Relaxed structures: PdNi3Si4

Films of PdNi3Si4 with (010) faces were cut to different thicknesses. Each has the bulk's composition, and bare surfaces. Indices refer to the conventional cell of the ordered crystal (P21/m). The in-plane lattice was held at the bulk's, and all atoms relaxed.

The (010) surface of PdNi3Si4 (P21/m), 3.4 Å film, relaxed in PBE:
16
Lattice="7.8456 0.0002 0 -0.693 7.7744 0 0 0 14.7002" pbc="T T F"
Si 0.957 4.81 6.418
Pd -0.018 6.996 6.362
Si 4.51 5.229 6.506
Si 0.969 1.532 6.717
Ni 6.622 4.509 6.702
Si 5.33 1.051 6.829
Ni 3.1 0.82 6.89
Ni 4.437 3.062 6.977
Ni 2.715 4.712 7.723
Ni 4.053 6.955 7.81
Si 1.823 6.723 7.872
Ni 0.531 3.266 7.998
Si 6.184 6.242 7.983
Si 2.643 2.546 8.194
Pd 7.171 0.778 8.338
Si 6.196 2.965 8.282

The (010) surface of PdNi3Si4 (P21/m), 5.1 Å film, relaxed in PBE:
24
Lattice="7.8456 0.0002 0 -0.693 7.7744 0 0 0 16.4005" pbc="T T F"
Pd 0.122 6.957 6.457
Si 5.249 1.046 6.63
Si 0.981 1.594 6.564
Si 1.086 4.77 6.637
Ni 4.306 3.121 6.739
Ni 6.647 4.558 6.713
Si 4.503 5.363 6.715
Ni 3.064 0.727 6.802
Pd 7.075 0.779 8.2
Si 2.706 2.432 8.2
Si 5.999 3.001 8.2
Ni 0.449 3.169 8.2
Ni 2.77 4.681 8.2
Si 6.387 6.207 8.2
Si 1.802 6.8 8.2
Ni 4.071 7.065 8.2
Ni 3.064 0.727 9.599
Ni 4.306 3.121 9.661
Ni 6.647 4.558 9.688
Si 4.503 5.363 9.686
Si 5.249 1.046 9.77
Si 0.981 1.594 9.836
Si 1.086 4.77 9.763
Pd 0.122 6.957 9.943

The (010) surface of PdNi3Si4 (P21/m), 6.8 Å film, relaxed in PBE:
32
Lattice="7.8456 0.0002 0 -0.693 7.7744 0 0 0 18.1007" pbc="T T F"
Si 1.029 1.712 6.51
Pd 0.194 6.934 6.46
Si 5.254 1.072 6.567
Si 1.108 4.659 6.609
Si 4.467 5.323 6.725
Ni 3.068 0.758 6.777
Ni 4.262 3.095 6.811
Ni 6.645 4.516 6.761
Pd 7.08 0.806 8.104
Si 6.366 6.228 8.119
Ni 4.079 7.087 8.143
Si 5.996 2.975 8.244
Ni 2.762 4.642 8.232
Si 1.824 6.828 8.185
Si 2.713 2.336 8.328
Ni 0.483 3.164 8.324
Ni 6.669 4.61 9.777
Si 4.439 5.438 9.772
Si 5.329 0.946 9.915
Ni 4.39 3.133 9.868
Si 1.157 4.8 9.857
Ni 3.074 0.688 9.958
Si 0.787 1.547 9.982
Pd 0.072 6.969 9.997
Ni 0.508 3.259 11.34
Ni 2.89 4.68 11.29
Ni 4.085 7.017 11.323
Si 2.685 2.451 11.376
Si 6.045 3.115 11.492
Si 1.899 6.702 11.534
Pd 6.959 0.84 11.641
Si 6.123 6.063 11.591

The (010) surface of PdNi3Si4 (P21/m), 8.5 Å film, relaxed in PBE:
40
Lattice="7.8456 0.0002 0 -0.693 7.7744 0 0 0 19.801" pbc="T T F"
Si 0.995 1.675 6.536
Pd 0.143 6.952 6.483
Si 5.249 1.069 6.579
Si 1.092 4.698 6.611
Ni 6.639 4.523 6.703
Si 4.474 5.347 6.658
Ni 3.07 0.75 6.768
Ni 4.289 3.117 6.768
Pd 7.041 0.801 8.142
Si 1.839 6.798 8.135
Ni 2.775 4.658 8.228
Si 6.331 6.173 8.16
Ni 4.086 7.049 8.195
Si 2.743 2.371 8.27
Si 5.982 3.031 8.25
Ni 0.468 3.189 8.306
Ni 3.089 0.702 9.9
Si 5.324 0.942 9.9
Si 0.879 1.593 9.9
Ni 4.339 3.154 9.9
Ni 6.655 4.604 9.9
Si 1.172 4.77 9.9
Si 4.379 5.463 9.9
Pd 0.129 6.981 9.9
Si 2.743 2.371 11.531
Ni 0.468 3.189 11.494
Si 5.982 3.031 11.551
Ni 2.775 4.658 11.573
Si 6.331 6.173 11.641
Ni 4.086 7.049 11.605
Pd 7.041 0.801 11.659
Si 1.839 6.798 11.666
Ni 3.07 0.75 13.033
Ni 4.289 3.117 13.033
Ni 6.639 4.523 13.098
Si 4.474 5.347 13.143
Si 5.249 1.069 13.222
Si 1.092 4.698 13.19
Si 0.995 1.675 13.265
Pd 0.143 6.952 13.318
